Relaxed structures: In7PAs4Sb2

One point defect at a time was put into In7PAs4Sb2: P-on-As antisite (site 4 of 4); As-on-In antisite (site 4 of 7); As interstitial. The perfect cell has 28 atoms. Its lattice was held, and the atoms relaxed.

In7PAs4Sb2 (P1), relaxed in r2SCAN:
28
Lattice="0 8.7752 0.0001 9.5494 -2.1938 0.0011 4.0197 4.3875 -9.9852" pbc="T T T"
In 9.093 4.387 -8.759
In 9.093 8.775 -8.759
As 7.614 6.581 -8.467
As 7.614 10.968 -8.467
In 2.986 4.387 -7.382
In 2.986 8.775 -7.382
As 11.071 4.387 -7.005
As 11.071 8.775 -7.005
In 6.53 2.194 -6.032
In 6.53 6.581 -6.032
As 5.044 4.387 -5.708
As 5.044 8.775 -5.708
In 9.924 4.388 -4.611
In 9.924 8.775 -4.611
P 8.526 2.194 -4.375
P 8.526 6.581 -4.375
In 3.878 4.388 -3.333
In 3.878 8.776 -3.333
As 2.429 2.194 -2.92
As 2.429 6.582 -2.92
In 7.602 2.194 -1.993
In 7.602 6.582 -1.993
Sb 5.962 0 -1.453
Sb 5.962 4.388 -1.453
In 1.725 2.194 -0.359
In 1.725 6.582 -0.359
Sb 0.036 0 -0.006
Sb 0.036 4.387 -0.006

In7PAs4Sb2 (P1), relaxed in PBEsol:
28
Lattice="-0.0001 8.7392 0.0006 9.4993 -2.1849 0.0023 3.9971 4.3689 -9.9393" pbc="T T T"
In 9.048 4.369 -8.716
In 9.048 8.738 -8.716
As 7.575 6.553 -8.427
As 7.575 10.923 -8.427
In 2.97 4.369 -7.35
In 2.97 8.738 -7.35
As 11.015 4.368 -6.967
As 11.015 8.738 -6.967
In 6.496 2.184 -6.003
In 6.496 6.554 -6.003
As 5.019 4.369 -5.682
As 5.019 8.738 -5.682
In 9.867 4.369 -4.585
In 9.867 8.739 -4.584
P 8.482 2.184 -4.356
P 8.482 6.554 -4.356
In 3.855 4.371 -3.318
In 3.855 8.74 -3.317
As 2.414 2.186 -2.903
As 2.414 6.555 -2.903
In 7.559 2.185 -1.988
In 7.559 6.555 -1.988
Sb 5.929 0 -1.445
Sb 5.929 4.37 -1.445
In 1.715 2.185 -0.354
In 1.715 6.554 -0.354
Sb 0.032 0 -0.009
Sb 0.031 4.369 -0.009

A neutral P-on-As antisite (site 4 of 4) in In7PAs4Sb2 (P1), 28-atom cell, relaxed in r2SCAN:
28
Lattice="0 8.7752 0.0001 9.5494 -2.1938 0.0011 4.0197 4.3875 -9.9852" pbc="T T T"
In 9.091 8.781 -8.754
In 9.089 4.381 -8.745
As 7.613 6.582 -8.467
As 7.591 10.967 -8.481
In 2.995 4.383 -7.386
In 3 8.779 -7.387
As 11.083 4.387 -7.001
As 11.073 8.774 -7.003
In 6.524 2.198 -6.025
In 6.541 6.576 -6.026
As 5.037 4.395 -5.691
As 5.044 8.767 -5.69
In 9.976 4.387 -4.579
In 9.927 8.776 -4.603
P 8.538 2.204 -4.375
P 8.545 6.571 -4.368
In 3.845 4.434 -3.321
In 3.846 8.73 -3.321
As 2.437 2.195 -2.92
P 2.433 6.581 -2.927
In 7.578 2.193 -2.004
In 7.604 6.584 -1.991
Sb 5.946 -0.009 -1.45
Sb 5.948 4.398 -1.455
In 1.72 2.198 -0.361
In 1.738 6.578 -0.43
Sb 0.031 4.397 -0.025
Sb 0.047 8.766 -0.014

A neutral P-on-As antisite (site 4 of 4) in In7PAs4Sb2 (P1), 28-atom cell, relaxed in PBEsol:
28
Lattice="-0.0001 8.7392 0.0006 9.4993 -2.1849 0.0023 3.9971 4.3689 -9.9393" pbc="T T T"
In 9.042 4.362 -8.703
In 9.046 8.745 -8.71
As 7.573 6.555 -8.428
As 7.55 10.921 -8.442
In 2.98 4.364 -7.354
In 2.986 8.743 -7.355
As 11.028 4.369 -6.965
As 11.017 8.737 -6.964
In 6.49 2.189 -5.996
In 6.508 6.548 -5.997
As 5.011 4.377 -5.664
As 5.02 8.73 -5.662
In 9.922 4.369 -4.553
In 9.87 8.739 -4.575
P 8.494 2.195 -4.358
P 8.501 6.543 -4.349
In 3.821 4.418 -3.305
In 3.822 8.692 -3.304
As 2.423 2.186 -2.903
P 2.418 6.555 -2.912
In 7.533 2.184 -2.001
In 7.562 6.556 -1.986
Sb 5.913 -0.01 -1.441
Sb 5.914 4.381 -1.446
In 1.708 2.189 -0.357
In 1.729 6.55 -0.43
Sb 0.026 4.38 -0.03
Sb 0.044 8.728 -0.016

A neutral As-on-In antisite (site 4 of 7) in In7PAs4Sb2 (P1), 28-atom cell, relaxed in r2SCAN:
28
Lattice="0 8.7752 0.0001 9.5494 -2.1938 0.0011 4.0197 4.3875 -9.9852" pbc="T T T"
In 9.105 8.776 -8.769
As 9.076 4.381 -8.748
As 7.632 6.571 -8.47
As 7.622 10.968 -8.465
In 2.982 4.388 -7.396
In 2.989 8.775 -7.387
As 11.05 4.388 -7.017
As 11.072 8.775 -7.004
In 6.537 2.199 -6.024
In 6.537 6.576 -6.031
As 5.042 4.389 -5.715
As 5.052 8.774 -5.71
In 9.911 4.387 -4.61
In 9.923 8.776 -4.61
P 8.527 2.19 -4.362
P 8.526 6.586 -4.368
In 3.876 4.389 -3.338
In 3.874 8.771 -3.337
As 2.433 2.194 -2.927
As 2.426 6.579 -2.929
In 7.6 2.191 -1.972
In 7.586 6.589 -1.984
Sb 5.963 4.387 -1.462
Sb 5.948 0.005 -1.431
In 1.729 2.189 -0.362
In 1.724 6.591 -0.36
Sb 0.039 0.005 -0.012
Sb 0.058 4.388 0.001

A neutral As-on-In antisite (site 4 of 7) in In7PAs4Sb2 (P1), 28-atom cell, relaxed in PBEsol:
28
Lattice="-0.0001 8.7392 0.0006 9.4993 -2.1849 0.0023 3.9971 4.3689 -9.9393" pbc="T T T"
Sb 4.074 8.727 -9.936
As 9.028 4.361 -8.711
In 9.074 8.734 -8.729
As 7.611 6.533 -8.426
As 7.587 10.92 -8.425
In 12.455 2.191 -7.365
In 2.971 8.743 -7.358
As 10.973 4.38 -6.989
As 11.016 8.741 -6.96
In 6.496 2.186 -5.998
In 6.509 6.534 -5.997
As 5.009 4.369 -5.696
As 5.029 8.725 -5.687
In 9.841 4.374 -4.583
In 9.862 8.742 -4.58
P 8.474 2.182 -4.343
P 8.476 6.565 -4.337
In 3.854 4.365 -3.329
In 3.845 8.732 -3.326
As 2.418 2.184 -2.914
As 2.41 6.547 -2.923
In 7.572 2.198 -1.956
In 7.538 6.575 -1.969
Sb 5.929 4.379 -1.457
Sb 5.908 0.026 -1.416
In 1.739 2.158 -0.359
In 1.718 6.565 -0.362
Sb 0.034 0.003 -0.013

A neutral As interstitial in In7PAs4Sb2 (P1), 28-atom cell, relaxed in r2SCAN:
29
Lattice="0 8.7752 0.0001 9.5494 -2.1938 0.0011 4.0197 4.3875 -9.9852" pbc="T T T"
As 11.512 7.055 -8.831
In 8.864 9.049 -8.823
In 9.294 4.677 -8.71
As 7.597 6.718 -8.464
As 7.587 11.305 -8.53
In 3.045 4.232 -7.428
As 10.936 8.816 -7.168
In 3.152 8.084 -6.927
As 10.972 3.994 -6.771
In 6.512 2.209 -6.159
In 6.593 6.467 -6.029
As 5.022 4.343 -5.7
As 5.223 8.71 -5.577
In 9.918 8.647 -4.66
P 8.461 2.047 -4.485
In 9.835 4.216 -4.43
P 8.543 6.458 -4.36
In 3.842 4.4 -3.337
In 3.858 8.832 -3.29
As 2.375 2.223 -2.927
As 2.446 6.617 -2.943
In 7.53 2.164 -2.152
In 7.495 6.556 -2.041
Sb 5.907 4.36 -1.463
Sb 5.948 0.002 -1.435
In 1.755 6.861 -0.419
In 1.688 2.268 -0.335
Sb 0.137 4.612 -0.328
Sb 9.481 -2.06 -0.061

A neutral As interstitial in In7PAs4Sb2 (P1), 28-atom cell, relaxed in PBEsol:
29
Lattice="-0.0001 8.7392 0.0006 9.4993 -2.1849 0.0023 3.9971 4.3689 -9.9393" pbc="T T T"
As 11.392 6.989 -8.84
In 8.812 9.027 -8.773
In 9.244 4.654 -8.649
As 7.548 11.281 -8.484
As 7.558 6.701 -8.426
In 3.049 4.226 -7.399
As 10.916 8.758 -7.165
In 3.138 8.062 -6.909
As 10.92 3.975 -6.723
In 6.466 2.196 -6.128
In 6.553 6.443 -6
As 5 4.33 -5.658
As 5.192 8.678 -5.531
In 9.883 8.567 -4.652
P 8.439 1.998 -4.505
In 9.774 4.174 -4.39
P 8.498 6.409 -4.342
In 3.838 4.378 -3.298
In 3.819 8.81 -3.257
As 2.349 2.232 -2.893
As 2.44 6.583 -2.926
In 7.514 2.1 -2.179
In 7.432 6.502 -2.046
Sb 5.912 -0.018 -1.415
Sb 5.904 4.289 -1.435
In 1.756 6.909 -0.42
In 1.652 2.309 -0.308
Sb 9.622 2.481 -0.322
Sb 9.407 -2.005 -0.074
